Computed properties of CsLuSSe (R3m)

This crystal was derived from CsScSSe (R3m) by replacing Sc by Lu.

r2SCAN: meta-GGA DFT (VASP), gave the structure
HSE06: hybrid DFT (VASP), relaxed for itself

Computing times, on virtual CPUs of a shared Intel Xeon server
Method | k-points | One run
r2SCAN (VASP) | 8×8×8 | not given
SCAN (GPAW) | 8×8×8 | 15 min on 2 CPUs
MS-B86bl (VASP) | 8×8×8 | not given
DD-RSH-CAM (VASP) | 5×5×5 | not given
HSE06 (VASP) | 4×4×4 | not given
One run is the wall time to compute the 4-atom cell from scratch, at fixed geometry with those k-points, plus any analysis of its bands, orbitals and charges, which differs between methods. One run of DD-RSH-CAM (VASP) leaves out the run for its permittivity. Semilocal runs correct the energies, forces and stresses of HSE06 (VASP) for a coarse k-mesh, and a single run's time leaves them out.

The formation energy's elemental references include the S8 molecule. For the thermal conductivity, force constants were fitted to randomly displaced supercells, with k-meshes of their own, for the phonons' Boltzmann equation with three-phonon, four-phonon and isotope scattering. The crystal is perfect, ordered and at its 0 K volume, and conduction and scattering by electrons are left out. With r2SCAN or PBEsol, half of about 90 measured crystals came within a fifth and nine in ten within a factor of 2, not counting the softest and most anharmonic, for which no value is given. Where no program gave Born charges under r2SCAN, PBEsol's were used, which in eleven tests changed a value by up to 4%. A random alloy can conduct several times less than an ordered one, and tens of times less if its masses differ widely. A learned potential lacks long-range dipole forces, and is typically 10 to 25% from DFT. The HSE06 k-mesh is coarse, which can put its gap about 0.05 eV off.

The crystal is trigonal (R3m). Its primitive cell in POSCAR format:
CsLuSSe
1.0
2.0364 3.5272 0
-2.0364 3.5272 0
0 -2.3515 8.2542
S Lu Se Cs
1 1 1 1
Direct
0.4365 0.4365 0.3095
0.8265 0.8265 0.4795
0.2235 0.2235 0.6704
0.9996 0.9996 0.9989

At 0 K, r2SCAN finds no imaginary vibration at the zone centre.

Property | Method and value
Band gap (eV) | r2SCAN gives 2.29, HSE06 gives 2.86
Formation energy (eV/atom) | r2SCAN gives −2.007, HSE06 gives −1.911
Volume per atom (Å³) | r2SCAN gives 29.64, HSE06 gives 29.85
Mean lattice thermal conductivity at 300 K (W/(m K)) | r2SCAN gives 3.07

In r2SCAN the gap is indirect; the valence edge is mainly Se p and S p; the conduction edge is mainly Lu d and Cs d. LDA in the program GPAW disagrees on the volume per atom, giving 27.32 Å³.